Computed properties of Ag2HgSiOTeSe2 (Cm)

This crystal was built from Cu2HgSiSTe3 (Cm) by replacing Cu by Ag, then replacing S by O, then replacing 66.7% of the Te by Se in an ordered pattern.

HSE06: hybrid DFT (VASP), gave the structure
r2SCAN: meta-GGA DFT (VASP), relaxed for itself
SevenNet-0: machine-learned potential, relaxed for itself
M06-SX: hybrid DFT (VASP), at the HSE06 geometry

Computing times, on virtual CPUs of a shared Intel Xeon server
Method | k-points | One run
HSE06 (VASP) | 3×3×3 | 4.4 min on 8 CPUs
r2SCAN (VASP) | 5×5×5 | 4 min on 2 CPUs
M06-SX (VASP) | 3×3×3 | 6.1 min on 4 CPUs
SevenNet-0 | n/a | under 1 s on 1 CPU
One run is the wall time to compute the 8-atom cell from scratch, at fixed geometry with those k-points, plus any analysis of its bands, orbitals and charges, which differs between methods. Semilocal runs correct the energies, forces and stresses of HSE06 (VASP) for a coarse k-mesh, and a single run's time leaves them out.

Spin-orbit coupling is left out of the properties listed below, though the crystal holds Hg and Te. M06-SX is a screened hybrid meta-GGA of the Minnesota family, meant for both molecules and solids. The HSE06 k-mesh is coarse, which can put its gap about 0.05 eV off.

Monoclinic, Cm (No. 8), with a = 8.948 Å, b = 8.054 Å, c = 7.017 Å, β = 126.2°
Si 2a (0.011, 0, 0.448)
O 2a (0.064, 0, 0.270)
Ag 4b (0.470, 0.294, 0.981)
Te 2a (0.659, 0, 0.199)
Se 4b (0.106, 0.215, 0.718)
Hg 2a (0.588, 0, 0.528)

Si has 1 O at 1.58, 2 Se at 2.32 and 1 Te at 2.55 Å; Ag has 1 O at 2.36, 2 Se at 2.70 to 2.75 and 1 Te at 2.78 Å; Hg has 2 Se at 2.61 and 1 Te at 2.73 Å.

Property | Method and value
Band gap (eV) | HSE06 gives 0.98, r2SCAN gives 0.30, M06-SX gives 1.11
Formation energy (eV/atom) | HSE06 gives −0.515, r2SCAN gives −0.485, SevenNet-0 gives −0.451
Volume per atom (Å³) | HSE06 gives 25.50, r2SCAN gives 24.29, SevenNet-0 gives 25.76
Bulk modulus (GPa) | SevenNet-0 gives 27
Harmonic-mean electron mass (m_e) | r2SCAN gives 0.153

In HSE06 the gap is indirect.

At 0 K, SevenNet-0 finds no imaginary vibration in a supercell of 64 atoms. Its HSE06 energy of mixing from Ag2HgSiOTe3 and Ag2HgSiOSe3 in the Cm structure is +11 meV/atom.